Relaxed structures: Si3GeSn2

Biaxial strain was applied to Si3GeSn2 in the (001) plane. Positive strain is tensile. The atoms and the rest of the lattice relaxed, so that the only stress is the imposed one.

Si3GeSn2 (I-4m2), relaxed in PBEsol+SOC (VASP):
{"group": "I-4m2", "cell": {"a": 4.148, "c": 17.591}, "sites": [["Ge", "2b", 0, 0, 0.5], ["Si", "2d", 0, 0.5, 0.75], ["Si", "4f", 0, 0.5, 0.0754], ["Sn", "4e", 0, 0, 0.1629]]}

Si3GeSn2 (I-4m2), relaxed in LDA (SIESTA):
{"group": "I-4m2", "cell": {"a": 4.125, "c": 17.476}, "sites": [["Ge", "2b", 0, 0, 0.5], ["Si", "2d", 0, 0.5, 0.75], ["Si", "4f", 0, 0.5, 0.0757], ["Sn", "4e", 0, 0, 0.163]]}

Si3GeSn2 (I-4m2), +1% biaxial strain in the (001) plane, relaxed in PBEsol+SOC (VASP):
{"group": "I-4m2", "cell": {"a": 4.19, "c": 17.434}, "sites": [["Ge", "2b", 0, 0, 0.5], ["Si", "2d", 0, 0.5, 0.75], ["Si", "4f", 0, 0.5, 0.0754], ["Sn", "4e", 0, 0, 0.1628]]}

Si3GeSn2 (I-4m2), +1% biaxial strain in the (001) plane, relaxed in LDA (SIESTA):
{"group": "I-4m2", "cell": {"a": 4.166, "c": 17.328}, "sites": [["Ge", "2b", 0, 0, 0.5], ["Si", "2d", 0, 0.5, 0.75], ["Si", "4f", 0, 0.5, 0.0757], ["Sn", "4e", 0, 0, 0.163]]}

Si3GeSn2 (I-4m2), +2% biaxial strain in the (001) plane, relaxed in PBEsol+SOC (VASP):
{"group": "I-4m2", "cell": {"a": 4.231, "c": 17.272}, "sites": [["Ge", "2b", 0, 0, 0.5], ["Si", "2d", 0, 0.5, 0.75], ["Si", "4f", 0, 0.5, 0.0754], ["Sn", "4e", 0, 0, 0.1628]]}

Si3GeSn2 (I-4m2), +2% biaxial strain in the (001) plane, relaxed in LDA (SIESTA):
{"group": "I-4m2", "cell": {"a": 4.207, "c": 17.17}, "sites": [["Ge", "2b", 0, 0, 0.5], ["Si", "2d", 0, 0.5, 0.75], ["Si", "4f", 0, 0.5, 0.0757], ["Sn", "4e", 0, 0, 0.1629]]}

Si3GeSn2 (I-4m2), +3% biaxial strain in the (001) plane, relaxed in PBEsol+SOC (VASP):
{"group": "I-4m2", "cell": {"a": 4.273, "c": 17.111}, "sites": [["Ge", "2b", 0, 0, 0.5], ["Si", "2d", 0, 0.5, 0.75], ["Si", "4f", 0, 0.5, 0.0754], ["Sn", "4e", 0, 0, 0.1627]]}

Si3GeSn2 (I-4m2), +3% biaxial strain in the (001) plane, relaxed in LDA (SIESTA):
{"group": "I-4m2", "cell": {"a": 4.248, "c": 17.014}, "sites": [["Ge", "2b", 0, 0, 0.5], ["Si", "2d", 0, 0.5, 0.75], ["Si", "4f", 0, 0.5, 0.0757], ["Sn", "4e", 0, 0, 0.1629]]}

Si3GeSn2 (I-4m2), +3% biaxial strain in the (001) plane, other dimensions held, relaxed in PBEsol+SOC (VASP):
{"group": "I-4m2", "cell": {"a": 4.273, "c": 17.591}, "sites": [["Ge", "2b", 0, 0, 0.5], ["Si", "2d", 0, 0.5, 0.75], ["Si", "4f", 0, 0.5, 0.0757], ["Sn", "4e", 0, 0, 0.1629]]}

Si3GeSn2 (I-4m2), +3% biaxial strain in the (001) plane, other dimensions held, relaxed in LDA (SIESTA):
{"group": "I-4m2", "cell": {"a": 4.248, "c": 17.476}, "sites": [["Ge", "2b", 0, 0, 0.5], ["Si", "2d", 0, 0.5, 0.75], ["Si", "4f", 0, 0.5, 0.076], ["Sn", "4e", 0, 0, 0.1631]]}
